Relaxed structures: In2AlPSb2

One point defect at a time was put into In2AlPSb2: P-on-Al antisite (next to 2 P and 2 Sb); Sb vacancy (site 1 of 4). The perfect cell has 36 atoms. Its lattice was held, and the atoms relaxed.

In2AlPSb2 (Cm), relaxed in r2SCAN:
{"group": "Cm", "cell": {"a": 14.471, "b": 4.363, "c": 12.371, "beta": 114.67}, "sites": [["Al", "2a", 0.3371, 0, 0.1391], ["Al", "2a", 0.4852, 0.5, 0.9916], ["In", "2a", 0.0019, 0, 0.4961], ["In", "2a", 0.1612, 0.5, 0.8622], ["In", "2a", 0.1726, 0.5, 0.3208], ["In", "2a", 0.3459, 0, 0.6942], ["P", "2a", 0.3413, 0.5, 0.0431], ["P", "2a", 0.4963, 0, 0.9001], ["Sb", "2a", 0.1638, 0, 0.7234], ["Sb", "2a", 0.1685, 0, 0.178], ["Sb", "2a", 0.3334, 0.5, 0.5487], ["Sb", "2a", 0.4928, 0, 0.3525]]}

In2AlPSb2 (Cm), relaxed in PBEsol:
{"group": "Cm", "cell": {"a": 14.403, "b": 4.352, "c": 12.277, "beta": 114.65}, "sites": [["Al", "2a", 0.337, 0, 0.1382], ["Al", "2a", 0.4846, 0.5, 0.9909], ["In", "2a", 0.0022, 0, 0.4963], ["In", "2a", 0.1609, 0.5, 0.8628], ["In", "2a", 0.1727, 0.5, 0.3204], ["In", "2a", 0.3463, 0, 0.6947], ["P", "2a", 0.3408, 0.5, 0.043], ["P", "2a", 0.4967, 0, 0.9009], ["Sb", "2a", 0.1641, 0, 0.724], ["Sb", "2a", 0.1684, 0, 0.1774], ["Sb", "2a", 0.3334, 0.5, 0.5489], ["Sb", "2a", 0.4929, 0, 0.3525]]}

In2AlPSb2 (Cm), relaxed in r2SCAN+D4:
{"group": "Cm", "cell": {"a": 14.42, "b": 4.349, "c": 12.321, "beta": 114.66}, "sites": [["Al", "2a", 0.3371, 0, 0.1388], ["Al", "2a", 0.4851, 0.5, 0.9915], ["In", "2a", 0.0021, 0, 0.4961], ["In", "2a", 0.1611, 0.5, 0.8626], ["In", "2a", 0.1727, 0.5, 0.3207], ["In", "2a", 0.3459, 0, 0.6944], ["P", "2a", 0.3413, 0.5, 0.0432], ["P", "2a", 0.4963, 0, 0.9005], ["Sb", "2a", 0.1638, 0, 0.7236], ["Sb", "2a", 0.1686, 0, 0.1777], ["Sb", "2a", 0.3333, 0.5, 0.5487], ["Sb", "2a", 0.4928, 0, 0.3522]]}

A neutral P-on-Al antisite (next to 2 P and 2 Sb) in In2AlPSb2 (Cm), 36-atom cell, relaxed in r2SCAN:
36
Lattice="7.2357 -6.545 0.0317 7.2357 6.545 0.0317 -5.2131 0 11.2186" pbc="T T T"
P 11.998 0 0.476
P 4.688 -2.41 0.566
P 4.688 2.41 0.566
P 4.198 0 1.452
Al 11.408 -2.045 1.597
Al 11.408 2.045 1.597
Sb 8.755 -2.172 2.034
Sb 8.755 2.172 2.034
Sb 1.629 0 2.051
In 0.873 -2.21 3.637
In 7.984 0 3.588
In 0.873 2.21 3.637
Sb 5.184 0 3.864
Sb 5.325 -4.436 3.977
Sb 5.325 4.436 3.977
In 4.647 -2.226 5.527
In 4.647 2.226 5.527
In -2.558 0 5.652
Sb 1.959 -2.195 6.217
Sb 9.159 0 6.164
Sb 1.959 2.195 6.217
In 1.371 -4.398 7.826
In 1.378 0 7.842
In 1.371 4.398 7.826
Sb 5.813 -2.163 8.105
Sb 5.813 2.163 8.105
Sb -1.403 0 8.221
In 5.027 0 9.695
In 5.111 -4.305 9.764
In 5.111 4.305 9.764
P 2.517 -4.367 10.126
P 2.517 4.367 10.126
P 2.436 0 10.185
Al 1.804 -2.233 11.193
Al 9.162 0 11.164
Al 1.804 2.233 11.193

A neutral P-on-Al antisite (next to 2 P and 2 Sb) in In2AlPSb2 (Cm), 36-atom cell, relaxed in PBEsol:
36
Lattice="7.2015 -6.5279 0.0377 7.2015 6.5279 0.0377 -5.1789 0 11.1316" pbc="T T T"
P 11.938 0 0.464
P 4.646 -2.372 0.594
P 4.646 2.372 0.594
P 4.199 0 1.412
Al 11.358 -2.036 1.586
Al 11.358 2.036 1.586
Sb 8.716 -2.163 2.019
Sb 1.643 0 2.019
Sb 8.716 2.163 2.019
In 0.888 -2.199 3.601
In 7.951 0 3.569
In 0.888 2.199 3.601
Sb 5.162 0 3.826
Sb 5.315 -4.438 3.948
Sb 5.315 4.438 3.948
In 4.637 -2.225 5.477
In 4.637 2.225 5.477
In -2.539 0 5.621
Sb 9.118 0 6.132
Sb 1.96 -2.191 6.175
Sb 1.96 2.191 6.175
In 1.371 -4.386 7.778
In 1.38 0 7.788
In 1.371 4.386 7.778
Sb 5.79 -2.161 8.051
Sb 5.79 2.161 8.051
Sb -1.392 0 8.177
In 5.002 0 9.626
In 5.087 -4.29 9.712
In 5.087 4.29 9.712
P 2.508 -4.346 10.066
P 2.432 0 10.122
P 2.508 4.346 10.066
Al 1.789 -2.216 11.111
Al 9.129 0 11.083
Al 1.789 2.216 11.111

A neutral P-on-Al antisite (next to 2 P and 2 Sb) in In2AlPSb2 (Cm), 36-atom cell, relaxed in r2SCAN+D4:
36
Lattice="7.2097 -6.5231 0.0332 7.2097 6.5231 0.0332 -5.1919 0 11.1737" pbc="T T T"
P 11.956 0 0.473
P 4.669 -2.401 0.571
P 4.669 2.401 0.571
P 4.189 0 1.431
Al 11.368 -2.035 1.593
Al 11.368 2.035 1.593
Sb 8.725 -2.164 2.026
Sb 1.63 0 2.036
Sb 8.725 2.164 2.026
In 0.875 -2.201 3.621
In 7.957 0 3.577
In 0.875 2.201 3.621
Sb 5.165 0 3.838
Sb 5.31 -4.425 3.961
Sb 5.31 4.425 3.961
In 4.634 -2.218 5.501
In 4.634 2.218 5.501
In -2.546 0 5.636
Sb 9.126 0 6.143
Sb 1.955 -2.188 6.194
Sb 1.955 2.188 6.194
In 1.367 -4.383 7.799
In 1.375 0 7.814
In 1.367 4.383 7.799
Sb 5.791 -2.156 8.073
Sb 5.791 2.156 8.073
Sb -1.398 0 8.196
In 5.093 -4.288 9.733
In 5.007 0 9.66
In 5.093 4.288 9.733
P 2.508 -4.35 10.091
P 2.508 4.35 10.091
P 2.427 0 10.151
Al 9.133 0 11.121
Al 1.797 -2.224 11.15
Al 1.797 2.224 11.15

A neutral Sb vacancy (site 1 of 4) in In2AlPSb2 (Cm), 36-atom cell, relaxed in r2SCAN:
35
Lattice="7.2357 -6.545 0.0317 7.2357 6.545 0.0317 -5.2131 0 11.2186" pbc="T T T"
P 4.757 -2.211 0.505
P 4.757 2.211 0.505
P 12.042 0 0.678
Al 4.477 0 1.639
Al 4.175 -4.362 1.688
Al 4.175 4.362 1.688
Sb 8.706 -2.128 2.088
Sb 1.723 0 2.122
Sb 8.706 2.128 2.088
In 7.083 0 3.247
In 0.81 -2.195 3.647
In 0.81 2.195 3.647
Sb 5.271 -4.112 4.12
Sb 5.271 4.112 4.12
In 11.7 0 5.503
In 4.77 -1.567 5.6
In 4.77 1.567 5.6
Sb 8.88 0 5.858
Sb 2.054 -2.174 6.179
Sb 2.054 2.174 6.179
In 1.449 -4.469 7.753
In 1.321 0 7.804
In 1.449 4.469 7.753
Sb -1.495 0 8.019
Sb 5.89 -2.166 8.178
Sb 5.89 2.166 8.178
In 5.104 -4.388 9.716
In 5.104 4.388 9.716
In 5.161 0 9.813
P 2.53 -4.404 10.104
P 2.505 0 10.117
P 2.53 4.404 10.104
Al 1.905 -2.221 11.14
Al 1.905 2.221 11.14
Al 9.201 0 11.269

A neutral Sb vacancy (site 1 of 4) in In2AlPSb2 (Cm), 36-atom cell, relaxed in PBEsol:
35
Lattice="7.2015 -6.5279 0.0377 7.2015 6.5279 0.0377 -5.1789 0 11.1316" pbc="T T T"
P 4.72 -2.208 0.51
P 4.72 2.208 0.51
P 11.978 0 0.68
Al 4.463 0 1.647
Al 4.155 -4.355 1.675
Al 4.155 4.355 1.675
Sb 8.66 -2.1 2.099
Sb 1.721 0 2.102
Sb 8.66 2.1 2.099
In 7 0 3.255
In 0.813 -2.188 3.619
In 0.813 2.188 3.619
Sb 5.251 -4.099 4.101
Sb 5.251 4.099 4.101
In 4.781 -1.549 5.53
In 11.644 0 5.472
In 4.781 1.549 5.53
Sb 8.826 0 5.8
Sb 2.075 -2.169 6.13
Sb 2.075 2.169 6.13
In 1.457 -4.462 7.697
In 1.334 0 7.749
In 1.457 4.462 7.697
Sb -1.476 0 7.956
Sb 5.869 -2.161 8.111
Sb 5.869 2.161 8.111
In 5.085 -4.375 9.654
In 5.139 0 9.746
In 5.085 4.375 9.654
P 2.527 -4.389 10.039
P 2.527 4.389 10.039
P 2.501 0 10.057
Al 1.898 -2.212 11.064
Al 1.898 2.212 11.064
Al 9.165 0 11.192

A neutral Sb vacancy (site 1 of 4) in In2AlPSb2 (Cm), 36-atom cell, relaxed in r2SCAN+D4:
35
Lattice="7.2097 -6.5231 0.0332 7.2097 6.5231 0.0332 -5.1919 0 11.1737" pbc="T T T"
P 4.736 -2.204 0.507
P 4.736 2.204 0.507
P 11.999 0 0.68
Al 4.457 0 1.638
Al 4.157 -4.35 1.682
Al 4.157 4.35 1.682
Sb 8.67 -2.115 2.085
Sb 1.718 0 2.112
Sb 8.67 2.115 2.085
In 7.053 0 3.257
In 0.812 -2.187 3.632
In 0.812 2.187 3.632
Sb 5.254 -4.1 4.104
Sb 5.254 4.1 4.104
In 11.659 0 5.483
In 4.763 -1.565 5.569
In 4.763 1.565 5.569
Sb 8.847 0 5.831
Sb 2.055 -2.165 6.156
Sb 2.055 2.165 6.156
In 1.452 -4.455 7.719
In 1.452 4.455 7.719
In 1.318 0 7.772
Sb -1.491 0 7.987
Sb 5.873 -2.16 8.145
Sb 5.873 2.16 8.145
In 5.086 -4.373 9.681
In 5.086 4.373 9.681
In 5.144 0 9.776
P 2.521 -4.388 10.067
P 2.496 0 10.08
P 2.521 4.388 10.067
Al 1.899 -2.213 11.096
Al 1.899 2.213 11.096
Al 9.171 0 11.227
